Mn3GaP (Pm-3m)

Mn3GaP was built from Mn3GaN (Pm-3m) by replacing N by P.

Structure relaxed by PBE in our DFT code. Also run on that structure: the hybrid HSE03 (our DFT code) and r2SCAN (VASP). Relaxed separately: the machine-learned potential SevenNet-l3i5.

Computing times, on virtual CPUs of a shared Intel Xeon (Granite Rapids) server
Method | k-points | One run
PBE (our DFT code) | 10×10×10 | 86 s on 1 CPU
r2SCAN (VASP) | 10×10×10 | not given
HSE03 (our DFT code) | 6×6×6 | 32 s on 12 CPUs
SevenNet-l3i5 | n/a | under 1 s on 1 CPU
One run is the wall time to compute the 5-atom cell from scratch, at fixed geometry with those k-points, plus any analysis of its bands, orbitals and charges, which differs between methods.

A machine-learned potential finds that this structure, once disturbed, distorts and gains at least 349 meV per atom. The density of states is a broadened average over interpolated bands, and can be 20% or more from the value at the Fermi level itself. The formation energy's elemental references include antiferromagnetic fcc Mn and orthorhombic P. Bulk Mn3GaP was computed with parallel spins. At its relaxed geometry under PBE, the lower of two antiparallel starts ends about 40 meV per magnetic atom lower, so the moment, gap and stability given are not the ground state's.

The crystal is cubic (Pm-3m). Its primitive cell in fractional coordinates:
a, b, c = 4.385, 4.385, 4.385 Å; α, β, γ = 90°, 90°, 90°
P 0.5 0.5 0.5
Mn 0.5 0.5 0
Mn 0.5 0 0.5
Mn 0 0.5 0.5
Ga 0 0 0

Property | Method and value
Formation energy (eV/atom) | PBE gives 0.202, SevenNet-l3i5 gives 0.028
Spin moment per atom (μB) | PBE gives 1.98, HSE03 gives 2.27, r2SCAN gives 2.24
Volume per atom (Å³) | PBE gives 16.86, SevenNet-l3i5 gives 15.30
Bulk modulus (GPa) | SevenNet-l3i5 gives 39
Density of states at E_F (states/eV per atom) | PBE gives 0.92, r2SCAN gives 0.31
Highest phonon at Γ (cm⁻¹) | PBE gives 530, SevenNet-l3i5 gives 580

It has no band gap in PBE, and the states at the Fermi level are mainly Mn d.

At 0 K, PBE finds it unstable in this magnetic order. In PBE it is unstable against its elements.